Relaxed structures: Cs2MoNaF6

Biaxial strain was applied to Cs2MoNaF6 in the (111) plane. Positive strain is tensile. The atoms and the rest of the lattice relaxed, so that the only stress is the imposed one.

Cs2MoNaF6 (Fm-3m), spin-polarized, relaxed in r2SCAN:
{"group": "Fm-3m", "cell": {"a": 8.834}, "sites": [["Cs", "8c", 0.25, 0.25, 0.25], ["F", "24e", 0, 0, 0.2341], ["Mo", "4a", 0, 0, 0], ["Na", "4b", 0, 0, 0.5]]}

Cs2MoNaF6 (Fm-3m), -2.4% biaxial strain in the (111) plane, spin-polarized, relaxed in PBE:
{"group": "R-3m", "cell": {"a": 6.211, "c": 15.869}, "sites": [["Cs", "6c", 0, 0, 0.2491], ["F", "18h", 0.0211, 0.5106, 0.7438], ["Mo", "3a", 0, 0, 0], ["Na", "3b", 0, 0, 0.5]]}

Cs2MoNaF6 (Fm-3m), -1.2% biaxial strain in the (111) plane, spin-polarized, relaxed in PBE:
{"group": "R-3m", "cell": {"a": 6.287, "c": 15.724}, "sites": [["Cs", "6c", 0, 0, 0.2496], ["F", "18h", 0.0229, 0.5114, 0.7438], ["Mo", "3a", 0, 0, 0], ["Na", "3b", 0, 0, 0.5]]}

Cs2MoNaF6 (Fm-3m), +1.2% biaxial strain in the (111) plane, spin-polarized, relaxed in PBE:
{"group": "R-3m", "cell": {"a": 6.44, "c": 15.459}, "sites": [["Cs", "6c", 0, 0, 0.2504], ["F", "18h", 0.0265, 0.5132, 0.7438], ["Mo", "3a", 0, 0, 0], ["Na", "3b", 0, 0, 0.5]]}

Cs2MoNaF6 (Fm-3m), +2.4% biaxial strain in the (111) plane, spin-polarized, relaxed in PBE:
{"group": "R-3m", "cell": {"a": 6.516, "c": 15.339}, "sites": [["Cs", "6c", 0, 0, 0.2507], ["F", "18h", 0.0284, 0.5142, 0.7438], ["Mo", "3a", 0, 0, 0], ["Na", "3b", 0, 0, 0.5]]}

Cs2MoNaF6 (Fm-3m), +2.4% biaxial strain in the (111) plane, spin-polarized, relaxed in r2SCAN:
{"group": "R-3m", "cell": {"a": 6.396, "c": 15.048}, "sites": [["Cs", "6c", 0, 0, 0.2511], ["F", "18h", 0.0249, 0.5125, 0.7448], ["Mo", "3a", 0, 0, 0], ["Na", "3b", 0, 0, 0.5]]}

Cs2MoNaF6 (Fm-3m), +2.4% biaxial strain in the (111) plane, other dimensions held, spin-polarized, relaxed in PBE:
{"group": "R-3m", "cell": {"a": 6.516, "c": 15.587}, "sites": [["Cs", "6c", 0, 0, 0.2503], ["F", "18h", 0.0292, 0.5146, 0.7433], ["Mo", "3a", 0, 0, 0], ["Na", "3b", 0, 0, 0.5]]}
